Relaxed structures: CrFeIr2

In CrFeIr2, one Cr atom in 8 was replaced by Mn, Mo or W. All runs used one cell of 32 atoms, in which the atoms and the lattice relaxed.

Mn substituting for Cr in CrFeIr2 (Pmm2), 1 in 8, spin-polarized, relaxed in r2SCAN (doubtful):
{"group": "Imm2", "cell": {"a": 8.541, "b": 11.136, "c": 9.04}, "sites": [["Cr", "2a", 0, 0, 0.0127], ["Cr", "2b", 0, 0.5, 0.011], ["Cr", "2b", 0, 0.5, 0.5117], ["Cr", "4d", 0, 0.2459, 0.5121], ["Cr", "4d", 0, 0.2494, 0.0128], ["Fe", "4c", 0.245, 0.5, 0.8318], ["Fe", "4c", 0.2496, 0.5, 0.3336], ["Fe", "8e", 0.2492, 0.2498, 0.334], ["Ir", "4d", 0, 0.1232, 0.2617], ["Ir", "4d", 0, 0.1248, 0.7674], ["Ir", "4d", 0, 0.3735, 0.7643], ["Ir", "4d", 0, 0.3744, 0.2653], ["Ir", "8e", 0.247, 0.376, 0.0798], ["Ir", "8e", 0.2482, 0.3746, 0.5787], ["Mn", "2a", 0, 0, 0.5159]]}

Mn substituting for Cr in CrFeIr2 (Pmm2), 1 in 8, spin-polarized, relaxed in PBEsol (doubtful):
{"group": "Imm2", "cell": {"a": 8.269, "b": 10.61, "c": 9.044}, "sites": [["Cr", "2a", 0, 0, 0.0005], ["Cr", "2b", 0, 0.5, 0.0019], ["Cr", "2b", 0, 0.5, 0.5002], ["Cr", "4d", 0, 0.249, 0.5012], ["Cr", "4d", 0, 0.2502, 0.0012], ["Fe", "4c", 0.2492, 0.5, 0.8401], ["Fe", "4c", 0.2496, 0.5, 0.3407], ["Fe", "8e", 0.2499, 0.2496, 0.8403], ["Ir", "4d", 0, 0.1243, 0.2642], ["Ir", "4d", 0, 0.1249, 0.7646], ["Ir", "4d", 0, 0.3747, 0.2645], ["Ir", "4d", 0, 0.3752, 0.7636], ["Ir", "8e", 0.2498, 0.375, 0.0848], ["Ir", "8e", 0.2499, 0.375, 0.5833], ["Mn", "2a", 0, 0, 0.5028]]}

Mo substituting for Cr in CrFeIr2 (Pmm2), 1 in 8, spin-polarized, relaxed in r2SCAN (doubtful):
{"group": "Imm2", "cell": {"a": 8.523, "b": 11.113, "c": 9.097}, "sites": [["Cr", "2a", 0, 0, 0.0109], ["Cr", "2b", 0, 0.5, 0.0107], ["Cr", "2b", 0, 0.5, 0.5122], ["Cr", "4d", 0, 0.2498, 0.5106], ["Cr", "4d", 0, 0.2514, 0.0096], ["Fe", "4c", 0.2488, 0.5, 0.8347], ["Fe", "4c", 0.2496, 0.5, 0.3366], ["Fe", "8e", 0.2495, 0.2491, 0.336], ["Ir", "4d", 0, 0.1256, 0.7661], ["Ir", "4d", 0, 0.1258, 0.2608], ["Ir", "4d", 0, 0.3747, 0.7626], ["Ir", "4d", 0, 0.3749, 0.2639], ["Ir", "8e", 0.2488, 0.3744, 0.0816], ["Ir", "8e", 0.2499, 0.1256, 0.0796], ["Mo", "2a", 0, 0, 0.5071]]}

Mo substituting for Cr in CrFeIr2 (Pmm2), 1 in 8, spin-polarized, relaxed in PBEsol (doubtful):
{"group": "Imm2", "cell": {"a": 8.303, "b": 10.636, "c": 9.102}, "sites": [["Cr", "2a", 0, 0, 0.0016], ["Cr", "2b", 0, 0.5, 0.0014], ["Cr", "2b", 0, 0.5, 0.5023], ["Cr", "4d", 0, 0.2502, 0.001], ["Cr", "4d", 0, 0.2519, 0.5017], ["Fe", "4c", 0.2481, 0.5, 0.8371], ["Fe", "4c", 0.2497, 0, 0.8399], ["Fe", "8e", 0.2496, 0.2494, 0.3399], ["Ir", "4d", 0, 0.1259, 0.7663], ["Ir", "4d", 0, 0.1267, 0.2599], ["Ir", "4d", 0, 0.3747, 0.7639], ["Ir", "4d", 0, 0.3754, 0.2666], ["Ir", "8e", 0.2463, 0.3735, 0.0864], ["Ir", "8e", 0.2495, 0.3752, 0.5836], ["Mo", "2a", 0, 0, 0.5019]]}

W substituting for Cr in CrFeIr2 (Pmm2), 1 in 8, spin-polarized, relaxed in r2SCAN (doubtful):
{"group": "Imm2", "cell": {"a": 8.525, "b": 11.126, "c": 9.095}, "sites": [["Cr", "2a", 0, 0, 0.0114], ["Cr", "2b", 0, 0.5, 0.0109], ["Cr", "2b", 0, 0.5, 0.5125], ["Cr", "4d", 0, 0.2504, 0.5107], ["Cr", "4d", 0, 0.2514, 0.0098], ["Fe", "4c", 0.2476, 0.5, 0.8337], ["Fe", "4c", 0.2492, 0.5, 0.3368], ["Fe", "8e", 0.2494, 0.2495, 0.3357], ["Ir", "4d", 0, 0.1254, 0.7663], ["Ir", "4d", 0, 0.1258, 0.2619], ["Ir", "4d", 0, 0.3745, 0.7628], ["Ir", "4d", 0, 0.375, 0.2636], ["Ir", "8e", 0.2491, 0.3745, 0.0812], ["Ir", "8e", 0.2496, 0.1257, 0.0796], ["W", "2a", 0, 0, 0.5076]]}

W substituting for Cr in CrFeIr2 (Pmm2), 1 in 8, spin-polarized, relaxed in PBEsol (doubtful):
{"group": "Imm2", "cell": {"a": 8.303, "b": 10.641, "c": 9.097}, "sites": [["Cr", "2a", 0, 0, 0.0007], ["Cr", "2b", 0, 0.5, 0.0018], ["Cr", "2b", 0, 0.5, 0.5014], ["Cr", "4d", 0, 0.2509, 0.9999], ["Cr", "4d", 0, 0.2522, 0.5007], ["Fe", "4c", 0.2477, 0.5, 0.8369], ["Fe", "4c", 0.2499, 0, 0.8412], ["Fe", "8e", 0.2498, 0.2496, 0.3407], ["Ir", "4d", 0, 0.1261, 0.7671], ["Ir", "4d", 0, 0.1269, 0.2595], ["Ir", "4d", 0, 0.3746, 0.7631], ["Ir", "4d", 0, 0.3753, 0.2671], ["Ir", "8e", 0.2464, 0.373, 0.0871], ["Ir", "8e", 0.2498, 0.3751, 0.5829], ["W", "2a", 0, 0, 0.5024]]}
